Relaxed structures: UB2O6

Sheets with different numbers of layers were taken from layered UB2O6, stacked as in the bulk. Each sheet stands free in vacuum, and its atoms and in-plane lattice relaxed.

UB2O6 (C2), relaxed in r2SCAN+D3(BJ):
{"group": "C2", "cell": {"a": 10.304, "b": 4.18, "c": 5.595, "beta": 108.78}, "sites": [["B", "4c", 0.1992, 0.6389, 0.3987], ["O", "4c", 0.0953, 0.5297, 0.2075], ["O", "4c", 0.1141, 0.0403, 0.8213], ["O", "4c", 0.2142, 0.9686, 0.4029], ["U", "2a", 0, 0.0459, 0]]}

UB2O6 (C2), relaxed in rVV10:
{"group": "C2", "cell": {"a": 10.33, "b": 4.224, "c": 5.626, "beta": 108.42}, "sites": [["B", "4c", 0.1995, 0.6381, 0.3989], ["O", "4c", 0.0948, 0.5297, 0.2085], ["O", "4c", 0.1167, 0.0412, 0.8195], ["O", "4c", 0.2143, 0.9675, 0.4026], ["U", "2a", 0, 0.0481, 0]]}

UB2O6 (C2), relaxed in r2SCAN+D4:
{"group": "C2", "cell": {"a": 10.324, "b": 4.18, "c": 5.594, "beta": 108.88}, "sites": [["B", "4c", 0.1994, 0.6391, 0.3985], ["O", "4c", 0.0957, 0.5296, 0.2068], ["O", "4c", 0.1132, 0.0401, 0.8202], ["O", "4c", 0.2143, 0.9688, 0.4027], ["U", "2a", 0, 0.0456, 0]]}

A sheet of UB2O6 (C2), 1 layer, relaxed in r2SCAN+D3(BJ):
9
Lattice="4.2127 0 0 -2.1064 6.3214 0 0 0 16.6095" pbc="T T F"
O 0.177 0 6.548
U 0.197 0 8.305
O 2.233 1.274 8.305
B 2.688 2.514 8.305
O -0.139 2.631 8.305
O 1.967 3.69 8.305
B 0.582 3.808 8.305
O 0.127 5.047 8.305
O 0.177 0 10.062

A sheet of UB2O6 (C2), 1 layer, relaxed in rVV10:
9
Lattice="4.2566 0 0 -2.1283 6.3801 0 0 0 16.6095" pbc="T T F"
O 0.183 0 6.516
U 0.208 0 8.305
O 2.257 1.288 8.305
B 2.712 2.539 8.305
O -0.146 2.657 8.305
O 1.982 3.723 8.305
B 0.584 3.841 8.305
O 0.129 5.092 8.305
O 0.183 0 10.093

A sheet of UB2O6 (C2), 1 layer, relaxed in r2SCAN+D4:
9
Lattice="4.2116 0 0 -2.1058 6.3176 0 0 0 16.6095" pbc="T T F"
O 0.176 0 6.548
U 0.196 0 8.305
O 2.232 1.273 8.305
B 2.688 2.512 8.305
O -0.138 2.629 8.305
O 1.968 3.689 8.305
B 0.582 3.805 8.305
O 0.127 5.044 8.305
O 0.176 0 10.062

A sheet of UB2O6 (C2), 2 layers, relaxed in r2SCAN+D3(BJ):
18
Lattice="4.1956 0 0 -2.0978 6.2927 0 0 0 20.969" pbc="T T F"
O -1.924 6.227 6.562
O 1.96 3.599 8.158
O 2.221 1.182 8.304
B 2.674 2.427 8.29
O -0.136 2.533 8.312
B 0.584 3.707 8.285
U -1.902 6.217 8.318
O 0.126 4.947 8.361
O -1.92 6.209 10.091
O 2.275 2.834 10.878
O 0.126 4.096 12.608
O 1.961 0.217 12.657
B 0.576 0.324 12.679
O 0.123 1.568 12.665
U 2.293 2.826 12.651
B 0.584 5.336 12.684
O 1.96 5.444 12.811
O 2.272 2.816 14.407

A sheet of UB2O6 (C2), 2 layers, relaxed in rVV10:
18
Lattice="4.2387 0 0 -2.1193 6.3493 0 0 0 20.969" pbc="T T F"
O -1.939 6.28 6.527
O 1.974 3.63 8.145
O 2.244 1.193 8.299
B 2.697 2.45 8.286
O -0.143 2.556 8.304
B 0.586 3.738 8.279
U -1.913 6.273 8.315
O 0.128 4.989 8.362
O -1.935 6.267 10.122
O 2.303 2.858 10.847
O 0.128 4.136 12.607
O 1.976 0.219 12.665
B 0.578 0.325 12.683
O 0.125 1.582 12.67
U 2.325 2.852 12.654
B 0.586 5.387 12.69
O 1.974 5.494 12.824
O 2.3 2.844 14.442

A sheet of UB2O6 (C2), 2 layers, relaxed in r2SCAN+D4:
18
Lattice="4.1945 0 0 -2.0972 6.2894 0 0 0 20.969" pbc="T T F"
O -1.924 6.227 6.563
O 1.961 3.6 8.16
O 2.22 1.183 8.305
B 2.674 2.427 8.292
O -0.135 2.534 8.315
B 0.584 3.707 8.287
U -1.903 6.216 8.318
O 0.126 4.947 8.362
O -1.921 6.207 10.092
O 2.274 2.832 10.877
O 0.126 4.091 12.607
O 1.962 0.215 12.654
B 0.577 0.321 12.677
O 0.123 1.566 12.664
U 2.291 2.822 12.651
B 0.584 5.331 12.682
O 1.961 5.438 12.809
O 2.27 2.812 14.406

A sheet of UB2O6 (C2), 3 layers, relaxed in r2SCAN+D3(BJ):
27
Lattice="4.1911 0 0 -2.0955 6.2852 0 0 0 25.3285" pbc="T T F"
O -1.973 6.252 6.564
O 1.911 3.658 8.206
O 2.168 1.238 8.284
B 2.624 2.481 8.297
O -0.183 2.586 8.306
B 0.533 3.762 8.306
U -1.953 6.269 8.32
O 0.073 5 8.381
O 0.122 0 10.092
O 2.372 2.754 10.893
O 2.057 0.139 12.539
O 0.227 4.005 12.587
B 0.679 0.241 12.668
O 0.227 1.489 12.742
U 2.393 2.747 12.664
B 0.679 5.253 12.66
O 2.057 5.355 12.789
O 2.372 2.74 14.435
O 0.122 5.494 15.236
O 0.073 0.494 16.947
B 0.533 1.732 17.022
O -0.183 2.908 17.022
B 2.624 3.013 17.031
O 2.168 4.256 17.045
U 0.143 5.51 17.009
O 1.911 1.836 17.123
O 0.123 5.527 18.765

A sheet of UB2O6 (C2), 3 layers, relaxed in rVV10:
27
Lattice="4.2343 0 0 -2.1171 6.3411 0 0 0 25.3285" pbc="T T F"
O -1.979 6.317 6.525
O 1.934 3.708 8.198
U 0.162 0.002 8.313
O 2.2 1.268 8.266
B 2.656 2.523 8.292
O -0.181 2.628 8.301
B 0.544 3.812 8.305
O 0.084 5.061 8.387
O 0.136 0.027 10.119
O 2.382 2.771 10.86
O 2.055 0.141 12.541
O 0.211 4.042 12.575
B 0.664 0.242 12.667
U 2.408 2.772 12.664
B 0.664 5.301 12.662
O 0.211 1.501 12.753
O 2.055 5.402 12.788
O 2.382 2.772 14.469
O 0.136 5.516 15.21
O 0.084 0.482 16.941
B 0.544 1.731 17.024
O -0.181 2.915 17.028
B 2.656 3.02 17.037
U 0.162 5.541 17.016
O 1.934 1.835 17.13
O 2.2 4.275 17.062
O 0.138 5.567 18.803

A sheet of UB2O6 (C2), 3 layers, relaxed in r2SCAN+D4:
27
Lattice="4.1894 0 0 -2.0947 6.2797 0 0 0 25.3285" pbc="T T F"
O -1.98 6.236 6.562
O 1.906 3.643 8.204
O 2.161 1.224 8.287
B 2.618 2.466 8.298
O -0.187 2.57 8.305
B 0.529 3.746 8.304
U -1.96 6.25 8.319
O 0.068 4.983 8.378
O -1.979 6.264 10.091
O 2.38 2.755 10.894
O 2.069 0.14 12.536
O 0.238 4.001 12.589
B 0.691 0.241 12.668
O 0.238 1.488 12.74
U 2.401 2.745 12.664
B 0.691 5.248 12.661
O 2.069 5.35 12.793
O 2.38 2.735 14.435
O 0.115 5.505 15.237
O 0.068 0.506 16.95
B 0.529 1.743 17.025
O -0.187 2.919 17.023
B 2.618 3.023 17.031
O 2.161 4.265 17.042
U 0.135 5.519 17.01
O 1.906 1.847 17.124
O 0.115 5.533 18.766
